Relaxed structures: P2WO8

Sheets with different numbers of (0001) layers were taken from layered P2WO8, stacked as in the bulk. Indices refer to the conventional cell of the ordered crystal (P-3m1). Each sheet stands free in vacuum, and its atoms and in-plane lattice relaxed.

P2WO8 (P-3m1), relaxed in rVV10:
{"group": "P-3m1", "cell": {"a": 5.198, "c": 5.759}, "sites": [["O", "2d", "1/3", "2/3", 0.5632], ["O", "6i", 0.1738, 0.3477, 0.1907], ["P", "2d", "1/3", "2/3", 0.3071], ["W", "1a", 0, 0, 0]]}

A sheet of P2WO8 (P-3m1), 1 layer, relaxed in r2SCAN+rVV10:
11
Lattice="5.1276 0 0 -2.5638 4.4406 0 0 0 19.4873" pbc="T T F"
O 2.564 1.48 6.522
P 2.564 1.48 7.965
O 1.34 0.773 8.66
O 3.788 0.773 8.66
O 2.564 2.894 8.66
W 0 0 9.744
O 0 1.547 10.827
O -1.224 3.667 10.827
O 1.224 3.667 10.827
P 0 2.96 11.523
O 0 2.96 12.965

A sheet of P2WO8 (P-3m1), 1 layer, relaxed in rVV10:
11
Lattice="5.1919 0 0 -2.596 4.4963 0 0 0 19.4873" pbc="T T F"
O 2.596 1.499 6.478
P 2.596 1.499 7.937
O 1.356 0.783 8.643
O 3.836 0.783 8.643
O 2.596 2.93 8.643
W 0 0 9.744
O 0 1.566 10.844
O -1.24 3.713 10.844
O 1.24 3.713 10.844
P 0 2.998 11.55
O 0 2.998 13.01

A sheet of P2WO8 (P-3m1), 2 layers, relaxed in r2SCAN+rVV10:
22
Lattice="5.1301 0 0 -2.565 4.4428 0 0 0 25.2476" pbc="T T F"
O 2.565 1.481 6.561
P 2.565 1.481 8.004
O 1.34 0.773 8.696
O 3.79 0.773 8.696
O 2.565 2.896 8.696
W 0 0 9.776
O 0 1.545 10.861
O -1.227 3.67 10.861
O 1.227 3.67 10.861
P 0 2.962 11.526
O 2.565 1.481 12.263
O 0 2.962 12.984
P 2.565 1.481 13.722
O 1.338 0.773 14.387
O 3.792 0.773 14.387
O 2.565 2.898 14.387
W 0 0 15.472
O 0 1.547 16.551
O -1.225 3.669 16.551
O 1.225 3.669 16.551
P 0 2.962 17.244
O 0 2.962 18.686

A sheet of P2WO8 (P-3m1), 2 layers, relaxed in rVV10:
22
Lattice="5.1952 0 0 -2.5976 4.4992 0 0 0 25.2476" pbc="T T F"
O 2.598 1.5 6.47
P 2.598 1.5 7.93
O 1.357 0.783 8.632
O 3.838 0.783 8.632
O 2.598 2.932 8.632
W 0 0 9.729
O 0 1.565 10.83
O -1.242 3.717 10.83
O 1.242 3.717 10.83
P 0 2.999 11.505
O 2.598 1.5 12.268
O 0 2.999 12.98
P 2.598 1.5 13.743
O 1.355 0.783 14.417
O 3.84 0.783 14.417
O 2.598 2.934 14.417
W 0 0 15.519
O 0 1.567 16.616
O -1.241 3.716 16.616
O 1.241 3.716 16.616
P 0 2.999 17.318
O 0 2.999 18.778
